Relaxed structures: KTaO3

In KTaO3, one K atom in 8 was replaced by Mg or Ra. All runs used one cell of 40 atoms, in which the atoms and the lattice relaxed.

Mg substituting for K in KTaO3 (Pm-3m), 1 in 8, relaxed in r2SCAN (doubtful: the cell's symmetry or starting geometry may have kept it from a lower structure):
{"group": "Pm-3m", "cell": {"a": 7.968}, "sites": [["K", "1b", 0.5, 0.5, 0.5], ["K", "3c", 0, 0.5, 0.5], ["K", "3d", 0, 0, 0.5], ["Mg", "1a", 0, 0, 0], ["O", "12i", 0, 0.243, 0.243], ["O", "12j", 0.2482, 0.2482, 0.5], ["Ta", "8g", 0.2498, 0.2498, 0.2498]]}

Mg substituting for K in KTaO3 (Pm-3m), 1 in 8, relaxed in PBEsol (doubtful: the cell's symmetry or starting geometry may have kept it from a lower structure):
{"group": "Pm-3m", "cell": {"a": 7.958}, "sites": [["K", "1b", 0.5, 0.5, 0.5], ["K", "3c", 0, 0.5, 0.5], ["K", "3d", 0, 0, 0.5], ["Mg", "1a", 0, 0, 0], ["O", "12i", 0, 0.2432, 0.2432], ["O", "12j", 0.2482, 0.2482, 0.5], ["Ta", "8g", 0.2498, 0.2498, 0.2498]]}

Mg substituting for K in KTaO3 (Pm-3m), 1 in 8, relaxed in r2SCAN+D3(BJ)-ATM (doubtful: the cell's symmetry or starting geometry may have kept it from a lower structure):
{"group": "Pm-3m", "cell": {"a": 7.955}, "sites": [["K", "1b", 0.5, 0.5, 0.5], ["K", "3c", 0, 0.5, 0.5], ["K", "3d", 0, 0, 0.5], ["Mg", "1a", 0, 0, 0], ["O", "12i", 0, 0.243, 0.243], ["O", "12j", 0.2482, 0.2482, 0.5], ["Ta", "8g", 0.2498, 0.2498, 0.2498]]}

Ra substituting for K in KTaO3 (Pm-3m), 1 in 8, relaxed in r2SCAN:
{"group": "Pm-3m", "cell": {"a": 8.021}, "sites": [["K", "1b", 0.5, 0.5, 0.5], ["K", "3c", 0, 0.5, 0.5], ["K", "3d", 0, 0, 0.5], ["O", "12i", 0, 0.2503, 0.2503], ["O", "12j", 0.2512, 0.2512, 0.5], ["Ra", "1a", 0, 0, 0], ["Ta", "8g", 0.2523, 0.2523, 0.2523]]}

Ra substituting for K in KTaO3 (Pm-3m), 1 in 8, relaxed in PBEsol:
{"group": "Pm-3m", "cell": {"a": 8.005}, "sites": [["K", "1b", 0.5, 0.5, 0.5], ["K", "3c", 0, 0.5, 0.5], ["K", "3d", 0, 0, 0.5], ["O", "12i", 0, 0.25, 0.25], ["O", "12j", 0.2508, 0.2508, 0.5], ["Ra", "1a", 0, 0, 0], ["Ta", "8g", 0.252, 0.252, 0.252]]}

Ra substituting for K in KTaO3 (Pm-3m), 1 in 8, relaxed in r2SCAN+D3(BJ)-ATM:
{"group": "Pm-3m", "cell": {"a": 8.005}, "sites": [["K", "1b", 0.5, 0.5, 0.5], ["K", "3c", 0, 0.5, 0.5], ["K", "3d", 0, 0, 0.5], ["O", "12i", 0, 0.2505, 0.2505], ["O", "12j", 0.2511, 0.2511, 0.5], ["Ra", "1a", 0, 0, 0], ["Ta", "8g", 0.2523, 0.2523, 0.2523]]}
